Relaxed structures: ScTaO4

One point defect at a time was put into ScTaO4: O vacancy (site 2 of 4); Ta vacancy. The perfect cell has 24 atoms. Its lattice was held, and the atoms relaxed.

ScTaO4 (Pc), relaxed in PBEsol (Quantum ESPRESSO):
{"group": "Pc", "cell": {"a": 5.003, "b": 5.069, "c": 5.133, "beta": 99.31}, "sites": [["O", "2a", 0.0833, 0.4134, 0.3374], ["O", "2a", 0.4328, 0.0099, 0.9743], ["O", "2a", 0.5417, 0.4913, 0.0166], ["O", "2a", 0.9399, 0.1051, 0.6717], ["Sc", "2a", 0.7242, 0.2068, 0.2912], ["Ta", "2a", 0.2782, 0.291, 0.7088]]}

A neutral O vacancy (site 2 of 4) in ScTaO4 (Pc), 24-atom cell, relaxed in PBEsol (Quantum ESPRESSO):
23
Lattice="4.1578 0 5.0779 -5.0031 5.0689 -0.0148 -5.0031 -5.0689 -0.0148" pbc="T T T"
O -7.179 0.062 0.059
O -2.202 0.031 0.188
O -5.552 2.986 0.817
O -5.607 -2.027 0.858
Sc -3.816 -1.059 1.047
Sc -3.787 4.019 1.035
Ta -6.615 1.48 1.462
Ta -1.633 1.476 1.452
O -4.953 0.547 1.625
O 0.037 0.558 1.644
O -3.084 -2.399 2.445
O -3.121 2.559 2.439
O -7.623 -0.048 2.642
O -0.988 -3.019 3.363
O -1 2.063 3.372
Sc -4.2 1.034 3.579
Sc 0.77 1.043 3.593
Ta -2.059 -1.49 4.012
Ta -2.061 3.577 4.005
O -0.404 -0.547 4.138
O -5.407 -0.55 4.171
O 1.46 -2.579 4.998
O 1.452 2.472 4.979

A neutral O vacancy (site 2 of 4) in ScTaO4 (Pc), 24-atom cell, relaxed in LDA (SIESTA):
23
Lattice="4.1286 0 5.0247 -4.9518 5.0368 -0.0279 -4.9518 -5.0368 -0.0279" pbc="T T T"
O -7.096 0.063 0.021
O -2.173 0.028 0.171
O -5.514 3.002 0.816
O -5.575 -1.978 0.861
Sc -3.775 -1.062 1.032
Sc -3.743 3.988 1.018
Ta -6.54 1.464 1.423
Ta -1.61 1.463 1.428
O -4.871 0.577 1.553
O 0.061 0.583 1.594
O -3.059 -2.384 2.421
O -3.095 2.552 2.412
O -7.529 -0.046 2.574
O -0.989 -3.037 3.343
O -1.004 2.016 3.352
Sc -4.143 1.035 3.522
Sc 0.775 1.045 3.556
Ta -2.028 3.56 3.949
Ta -2.022 -1.478 3.955
O -5.318 -0.574 4.07
O -0.363 -0.576 4.053
O 1.439 2.452 4.933
O 1.446 -2.568 4.954

A neutral Ta vacancy in ScTaO4 (Pc), 24-atom cell, spin-polarized, relaxed in PBEsol (Quantum ESPRESSO):
23
Lattice="4.1578 0 5.0779 -5.0031 5.0689 -0.0148 -5.0031 -5.0689 -0.0148" pbc="T T T"
O -7.245 0.09 -0.014
O -2.567 2.384 0.029
O -5.566 2.987 0.707
Sc -3.715 3.965 0.917
Sc -3.729 -1.123 1.198
Ta -6.689 1.409 1.199
Ta -1.678 1.373 1.47
O 0.049 0.544 1.552
O -5.013 0.603 1.632
O -5.67 -1.951 1.821
O -2.913 -2.595 2.332
O -2.669 0.038 2.445
O -7.557 0.005 2.528
O -3.154 2.616 2.461
Sc -4.084 0.996 3.51
Sc 1.021 1.25 3.501
O -1.009 1.839 3.532
O -0.976 -2.265 3.824
Ta -2.011 3.614 3.876
O -0.797 -1.075 4.069
O -5.392 -0.48 4.097
O 1.386 -2.541 4.888
O 1.857 -0.07 5.004

A neutral Ta vacancy in ScTaO4 (Pc), 24-atom cell, spin-polarized, relaxed in LDA (SIESTA):
23
Lattice="4.1286 0 5.0247 -4.9518 5.0368 -0.0279 -4.9518 -5.0368 -0.0279" pbc="T T T"
O -2.516 2.381 0.007
O -5.5 2.982 0.694
Sc -3.658 3.945 0.892
Sc -3.709 -1.125 1.167
Ta -6.608 1.409 1.156
Ta -1.66 1.35 1.436
O 0.077 0.582 1.506
O -4.951 0.59 1.586
O -5.636 -1.925 1.856
O -2.873 -2.581 2.303
O -2.633 0.024 2.403
O -3.126 2.588 2.405
O -7.474 -0.004 2.458
Sc -4.042 1.006 3.455
Sc 1.004 1.229 3.465
O -1.02 1.78 3.52
O -0.98 -2.257 3.788
Ta -1.958 3.583 3.799
O -0.792 -1.064 4.045
O -5.313 -0.474 4.026
O 1.382 -2.512 4.828
O 1.862 -0.066 4.941
O -3.021 0.098 4.971
